Relaxed structures: Cd3Zn3SeTe5

A uniaxial stress strained Cd3Zn3SeTe5 along [0001]. Positive strain is tensile. Indices refer to the conventional cell of the ordered crystal (P3m1). The atoms and the rest of the lattice relaxed, so that the only stress is the imposed one.

Cd3Zn3SeTe5 (P3m1), relaxed in HSE06:
{"group": "P3m1", "cell": {"a": 4.43, "c": 21.977}, "sites": [["Cd", "1a", 0, 0, 0.8364], ["Cd", "1c", "2/3", "1/3", 0.0154], ["Cd", "1c", "2/3", "1/3", 0.6576], ["Se", "1a", 0, 0, 0.2961], ["Te", "1a", 0, 0, 0.6071], ["Te", "1a", 0, 0, 0.9647], ["Te", "1c", "2/3", "1/3", 0.144], ["Te", "1c", "2/3", "1/3", 0.4475], ["Te", "1c", "2/3", "1/3", 0.7858], ["Zn", "1a", 0, 0, 0.1834], ["Zn", "1a", 0, 0, 0.4859], ["Zn", "1c", "2/3", "1/3", 0.3261]]}

Cd3Zn3SeTe5 (P3m1), +1% uniaxial strain along [0001], relaxed in HSE06:
{"group": "P3m1", "cell": {"a": 4.418, "c": 22.196}, "sites": [["Cd", "1a", 0, 0, 0.8368], ["Cd", "1c", "2/3", "1/3", 0.0158], ["Cd", "1c", "2/3", "1/3", 0.658], ["Se", "1a", 0, 0, 0.2957], ["Te", "1a", 0, 0, 0.6067], ["Te", "1a", 0, 0, 0.9643], ["Te", "1c", "2/3", "1/3", 0.1436], ["Te", "1c", "2/3", "1/3", 0.4471], ["Te", "1c", "2/3", "1/3", 0.7855], ["Zn", "1a", 0, 0, 0.1837], ["Zn", "1a", 0, 0, 0.4863], ["Zn", "1c", "2/3", "1/3", 0.3265]]}

Cd3Zn3SeTe5 (P3m1), +1% uniaxial strain along [0001], relaxed in PBEsol:
{"group": "P3m1", "cell": {"a": 4.36, "c": 21.97}, "sites": [["Cd", "1a", 0, 0, 0.8372], ["Cd", "1c", "2/3", "1/3", 0.0167], ["Cd", "1c", "2/3", "1/3", 0.6579], ["Se", "1a", 0, 0, 0.2959], ["Te", "1a", 0, 0, 0.6058], ["Te", "1a", 0, 0, 0.9644], ["Te", "1c", "2/3", "1/3", 0.1442], ["Te", "1c", "2/3", "1/3", 0.4468], ["Te", "1c", "2/3", "1/3", 0.7851], ["Zn", "1a", 0, 0, 0.1839], ["Zn", "1a", 0, 0, 0.4858], ["Zn", "1c", "2/3", "1/3", 0.3263]]}

Cd3Zn3SeTe5 (P3m1), +1% uniaxial strain along [0001], relaxed in r2SCAN:
{"group": "P3m1", "cell": {"a": 4.399, "c": 22.184}, "sites": [["Cd", "1a", 0, 0, 0.8372], ["Cd", "1c", "2/3", "1/3", 0.0169], ["Cd", "1c", "2/3", "1/3", 0.6576], ["Se", "1a", 0, 0, 0.2958], ["Te", "1a", 0, 0, 0.6054], ["Te", "1a", 0, 0, 0.9645], ["Te", "1c", "2/3", "1/3", 0.1446], ["Te", "1c", "2/3", "1/3", 0.4466], ["Te", "1c", "2/3", "1/3", 0.7849], ["Zn", "1a", 0, 0, 0.1844], ["Zn", "1a", 0, 0, 0.4857], ["Zn", "1c", "2/3", "1/3", 0.3266]]}

Cd3Zn3SeTe5 (P3m1), +2% uniaxial strain along [0001], relaxed in HSE06:
{"group": "P3m1", "cell": {"a": 4.406, "c": 22.416}, "sites": [["Cd", "1a", 0, 0, 0.8371], ["Cd", "1c", "2/3", "1/3", 0.0162], ["Cd", "1c", "2/3", "1/3", 0.6583], ["Se", "1a", 0, 0, 0.2953], ["Te", "1a", 0, 0, 0.6064], ["Te", "1a", 0, 0, 0.964], ["Te", "1c", "2/3", "1/3", 0.1434], ["Te", "1c", "2/3", "1/3", 0.4468], ["Te", "1c", "2/3", "1/3", 0.7851], ["Zn", "1a", 0, 0, 0.184], ["Zn", "1a", 0, 0, 0.4866], ["Zn", "1c", "2/3", "1/3", 0.3268]]}

Cd3Zn3SeTe5 (P3m1), +2% uniaxial strain along [0001], relaxed in PBEsol:
{"group": "P3m1", "cell": {"a": 4.347, "c": 22.188}, "sites": [["Cd", "1a", 0, 0, 0.8376], ["Cd", "1c", "2/3", "1/3", 0.017], ["Cd", "1c", "2/3", "1/3", 0.6582], ["Se", "1a", 0, 0, 0.2955], ["Te", "1a", 0, 0, 0.6054], ["Te", "1a", 0, 0, 0.9641], ["Te", "1c", "2/3", "1/3", 0.1439], ["Te", "1c", "2/3", "1/3", 0.4465], ["Te", "1c", "2/3", "1/3", 0.7847], ["Zn", "1a", 0, 0, 0.1842], ["Zn", "1a", 0, 0, 0.4862], ["Zn", "1c", "2/3", "1/3", 0.3266]]}

Cd3Zn3SeTe5 (P3m1), +2% uniaxial strain along [0001], relaxed in r2SCAN:
{"group": "P3m1", "cell": {"a": 4.387, "c": 22.404}, "sites": [["Cd", "1a", 0, 0, 0.8375], ["Cd", "1c", "2/3", "1/3", 0.0173], ["Cd", "1c", "2/3", "1/3", 0.6579], ["Se", "1a", 0, 0, 0.2955], ["Te", "1a", 0, 0, 0.605], ["Te", "1a", 0, 0, 0.9642], ["Te", "1c", "2/3", "1/3", 0.1443], ["Te", "1c", "2/3", "1/3", 0.4463], ["Te", "1c", "2/3", "1/3", 0.7845], ["Zn", "1a", 0, 0, 0.1847], ["Zn", "1a", 0, 0, 0.486], ["Zn", "1c", "2/3", "1/3", 0.3269]]}

Cd3Zn3SeTe5 (P3m1), +3% uniaxial strain along [0001], relaxed in HSE06:
{"group": "P3m1", "cell": {"a": 4.395, "c": 22.636}, "sites": [["Cd", "1a", 0, 0, 0.8374], ["Cd", "1c", "2/3", "1/3", 0.0165], ["Cd", "1c", "2/3", "1/3", 0.6585], ["Se", "1a", 0, 0, 0.295], ["Te", "1a", 0, 0, 0.606], ["Te", "1a", 0, 0, 0.9638], ["Te", "1c", "2/3", "1/3", 0.1431], ["Te", "1c", "2/3", "1/3", 0.4466], ["Te", "1c", "2/3", "1/3", 0.7848], ["Zn", "1a", 0, 0, 0.1842], ["Zn", "1a", 0, 0, 0.4869], ["Zn", "1c", "2/3", "1/3", 0.3271]]}

Cd3Zn3SeTe5 (P3m1), +3% uniaxial strain along [0001], relaxed in PBEsol:
{"group": "P3m1", "cell": {"a": 4.336, "c": 22.405}, "sites": [["Cd", "1a", 0, 0, 0.8379], ["Cd", "1c", "2/3", "1/3", 0.0174], ["Cd", "1c", "2/3", "1/3", 0.6585], ["Se", "1a", 0, 0, 0.2952], ["Te", "1a", 0, 0, 0.6051], ["Te", "1a", 0, 0, 0.9638], ["Te", "1c", "2/3", "1/3", 0.1436], ["Te", "1c", "2/3", "1/3", 0.4462], ["Te", "1c", "2/3", "1/3", 0.7844], ["Zn", "1a", 0, 0, 0.1845], ["Zn", "1a", 0, 0, 0.4865], ["Zn", "1c", "2/3", "1/3", 0.3269]]}

Cd3Zn3SeTe5 (P3m1), +3% uniaxial strain along [0001], relaxed in r2SCAN:
{"group": "P3m1", "cell": {"a": 4.376, "c": 22.623}, "sites": [["Cd", "1a", 0, 0, 0.8378], ["Cd", "1c", "2/3", "1/3", 0.0176], ["Cd", "1c", "2/3", "1/3", 0.6581], ["Se", "1a", 0, 0, 0.2952], ["Te", "1a", 0, 0, 0.6047], ["Te", "1a", 0, 0, 0.9639], ["Te", "1c", "2/3", "1/3", 0.1441], ["Te", "1c", "2/3", "1/3", 0.446], ["Te", "1c", "2/3", "1/3", 0.7842], ["Zn", "1a", 0, 0, 0.185], ["Zn", "1a", 0, 0, 0.4862], ["Zn", "1c", "2/3", "1/3", 0.3272]]}

Cd3Zn3SeTe5 (P3m1), +3% uniaxial strain along [0001], other dimensions held, relaxed in HSE06:
{"group": "P3m1", "cell": {"a": 4.43, "c": 22.636}, "sites": [["Cd", "1a", 0, 0, 0.8371], ["Cd", "1c", "2/3", "1/3", 0.016], ["Cd", "1c", "2/3", "1/3", 0.6583], ["Se", "1a", 0, 0, 0.2951], ["Te", "1a", 0, 0, 0.6065], ["Te", "1a", 0, 0, 0.964], ["Te", "1c", "2/3", "1/3", 0.1431], ["Te", "1c", "2/3", "1/3", 0.4469], ["Te", "1c", "2/3", "1/3", 0.7852], ["Zn", "1a", 0, 0, 0.184], ["Zn", "1a", 0, 0, 0.4869], ["Zn", "1c", "2/3", "1/3", 0.327]]}

Cd3Zn3SeTe5 (P3m1), +3% uniaxial strain along [0001], other dimensions held, relaxed in PBEsol:
{"group": "P3m1", "cell": {"a": 4.372, "c": 22.405}, "sites": [["Cd", "1a", 0, 0, 0.8375], ["Cd", "1c", "2/3", "1/3", 0.0168], ["Cd", "1c", "2/3", "1/3", 0.6583], ["Se", "1a", 0, 0, 0.2952], ["Te", "1a", 0, 0, 0.6057], ["Te", "1a", 0, 0, 0.964], ["Te", "1c", "2/3", "1/3", 0.1436], ["Te", "1c", "2/3", "1/3", 0.4466], ["Te", "1c", "2/3", "1/3", 0.7848], ["Zn", "1a", 0, 0, 0.1842], ["Zn", "1a", 0, 0, 0.4865], ["Zn", "1c", "2/3", "1/3", 0.3269]]}

Cd3Zn3SeTe5 (P3m1), +3% uniaxial strain along [0001], other dimensions held, relaxed in r2SCAN:
{"group": "P3m1", "cell": {"a": 4.411, "c": 22.623}, "sites": [["Cd", "1a", 0, 0, 0.8374], ["Cd", "1c", "2/3", "1/3", 0.0171], ["Cd", "1c", "2/3", "1/3", 0.6579], ["Se", "1a", 0, 0, 0.2952], ["Te", "1a", 0, 0, 0.6052], ["Te", "1a", 0, 0, 0.9641], ["Te", "1c", "2/3", "1/3", 0.1441], ["Te", "1c", "2/3", "1/3", 0.4464], ["Te", "1c", "2/3", "1/3", 0.7846], ["Zn", "1a", 0, 0, 0.1847], ["Zn", "1a", 0, 0, 0.4862], ["Zn", "1c", "2/3", "1/3", 0.3271]]}
